Computed properties of Rh3AgCu4 (P2/m)

This crystal was derived from Co3AgCu4 (P2/m; itself made from Cu by substitution) by replacing Co by Rh.

We optimised the atoms and lattice with plane-wave PBEsol in VASP, keeping the symmetry. We then ran r2SCAN (VASP) on the result. For comparison we relaxed it with the machine-learned potential PET-OMat-S.

Computing times, on virtual CPUs of a shared Intel Xeon server
Method | k-points | One run
PBEsol (VASP) | 7×15×5 | 80 s on 6 CPUs
r2SCAN (VASP) | 7×15×5 | 3.9 min on 8 CPUs
PET-OMat-S | n/a | under 1 s on 1 CPU
One run is the wall time to compute the 8-atom cell from scratch, at fixed geometry with those k-points, plus any analysis of its bands, orbitals and charges, which differs between methods.

The density of states is a broadened average over interpolated bands, and can be 20% or more from the value at the Fermi level itself.

The crystal is monoclinic (P2/m). Its primitive cell in extended XYZ format, in Å:
8
Lattice="5.3607 0 0.0279 0 2.6747 0 0.0422 0 7.2112" pbc="T T T"
Rh 1.304 0 5.316
Rh 4.099 0 1.923
Rh 0 1.337 0
Cu 4.039 0 5.32
Cu 2.701 1.337 3.62
Cu 0.021 1.337 3.606
Cu 1.364 0 1.919
Ag 2.68 1.337 0.014

Formation energy (eV/atom): PBEsol gives 0.110, PET-OMat-S gives 0.103
Volume per atom (Å³): PBEsol gives 12.92, PET-OMat-S gives 13.50
Bulk modulus (GPa): PET-OMat-S gives 166
Density of states at E_F (states/eV per atom): PBEsol gives 0.85, r2SCAN gives 0.77

It has no band gap in PBEsol, and the states at the Fermi level are mainly Rh d.

At 0 K, PET-OMat-S finds no imaginary vibration in a supercell of 64 atoms. In PBEsol it is unstable against its elements.